Relaxed structures: SnMoS4

One point defect at a time was put into strained SnMoS4: S vacancy (next to 3 Mo); Mo vacancy; S-on-Sn antisite. The perfect cell has 24 atoms. Its lattice was held, and the atoms relaxed.

SnMoS4 (P-6m2), under +2.4% of biaxial strain in the (0001) plane, relaxed in rev-vdW-DF2 (VASP):
{"group": "P-6m2", "cell": {"a": 3.467, "c": 11.945}, "sites": [["Mo", "1c", "1/3", "2/3", 0], ["S", "2h", "1/3", "2/3", 0.3629], ["S", "2i", "2/3", "1/3", 0.1241], ["Sn", "1f", "2/3", "1/3", 0.5]]}

A neutral S vacancy (next to 3 Mo) in SnMoS4 (P-6m2), under +2.4% of biaxial strain in the (0001) plane, 24-atom cell, spin-polarized, relaxed in rev-vdW-DF2 (VASP):
{"group": "P3m1", "cell": {"a": 6.935, "c": 11.945}, "sites": [["Mo", "1c", "2/3", "1/3", 0.997], ["Mo", "3d", 0.1762, 0.3524, 0.9966], ["S", "1a", 0, 0, 0.9018], ["S", "1c", "2/3", "1/3", 0.3642], ["S", "1c", "2/3", "1/3", 0.6381], ["S", "3d", 0.0015, 0.5007, 0.1204], ["S", "3d", 0.0035, 0.5018, 0.8726], ["S", "3d", 0.166, 0.332, 0.638], ["S", "3d", 0.1671, 0.3342, 0.3631], ["Sn", "1a", 0, 0, 0.4996], ["Sn", "3d", 0.0005, 0.5002, 0.501]]}

A neutral Mo vacancy in SnMoS4 (P-6m2), under +2.4% of biaxial strain in the (0001) plane, 24-atom cell, spin-polarized, relaxed in rev-vdW-DF2 (VASP):
{"group": "P-6m2", "cell": {"a": 6.935, "c": 11.945}, "sites": [["Mo", "3j", 0.5099, 0.0198, 0], ["S", "2g", 0, 0, 0.3624], ["S", "2h", "1/3", "2/3", 0.1208], ["S", "6n", 0.3615, 0.1808, 0.1263], ["S", "6n", 0.5, 0.0001, 0.3625], ["Sn", "1d", "1/3", "2/3", 0.5], ["Sn", "3k", 0.3333, 0.1667, 0.5]]}

A neutral S-on-Sn antisite in SnMoS4 (P-6m2), under +2.4% of biaxial strain in the (0001) plane, 24-atom cell, relaxed in rev-vdW-DF2 (VASP):
{"group": "P-6m2", "cell": {"a": 6.935, "c": 11.945}, "sites": [["Mo", "1e", "2/3", "1/3", 0], ["Mo", "3j", 0.1665, 0.3331, 0], ["S", "1b", 0, 0, 0.5], ["S", "2g", 0, 0, 0.124], ["S", "2i", "2/3", "1/3", 0.3628], ["S", "6n", 0.0003, 0.5001, 0.1242], ["S", "6n", 0.1626, 0.3252, 0.3641], ["Sn", "3k", 0.5009, 0.0017, 0.5]]}
